Trigonal InSnCuSb from first principles

InSnCuSb was derived from InAuCuSb (P3m1; itself made from SnCu by substitution) by replacing Au by Sn.

Method
Structure relaxed by PBEsol in the program VASP. Relaxed separately: the machine-learned potential PET-OMat-S.

Computing times, on virtual CPUs of a shared server
Method | k-points | One run
PBEsol (VASP) | 11×11×8 | 2.1 min on 1 CPU
LAK (VASP) | 11×11×8 | 8.9 min on 2 CPUs
PET-OMat-S | n/a | under 1 s on 1 CPU
One run is the wall time to compute the 4-atom cell from scratch, at fixed geometry with those k-points, plus any analysis of its bands, orbitals and charges, which differs between methods.

The plasma energy is the unscreened one, from the bands' slopes on the Fermi surface, which was sampled on a fine grid of its own, and not on the k-mesh. It is not the plasmon's energy, which is shifted by transitions between bands. Among metals that have been measured, Drude fits to optical data mostly come within 10% of such values for simple and noble metals. They are up to about 40% lower for transition metals and their compounds, and lower still for strongly correlated ones. The mean over directions is a root mean square. The product ρλ of resistivity and mean free path follows from the Fermi surface alone, which was sampled on a fine grid of its own, and not on the k-mesh. It assumes one mean free path λ for all electrons, and gives neither ρ nor λ by itself. The smaller it is, the less resistivity a thin film's or wire's surfaces add. As a guide to real films it is rough: among metals that have been measured, fits to resistivity against thickness match it for some, and are larger for most, at times tenfold. The mean over directions is a harmonic one.

Structure
The crystal is trigonal (P3m1). Its primitive cell in fractional coordinates:
a, b, c = 4.341, 4.341, 5.765 Å; α, β, γ = 90°, 90°, 120°
Cu 0 0 0.4913
In 0.6667 0.3333 0.6913
Sb 0.3333 0.6667 0.326
Sn 0 0 0.9914

Properties
Property | PBEsol | PET-OMat-S
Formation energy (eV/atom) | 0.040 | 0.052
Volume per atom (Å³) | 23.53 | 25.15
Drude plasma energy (mean over directions), in eV | 7.33 | n/a
Resistivity times mean free path, ρλ (mean over directions), in 10⁻¹⁶ Ω m² | 10.2 | n/a

It has no band gap in PBEsol.

Stability
At 0 K, PET-OMat-S finds a vibration that is very soft or unstable. In PBEsol it is unstable against its elements.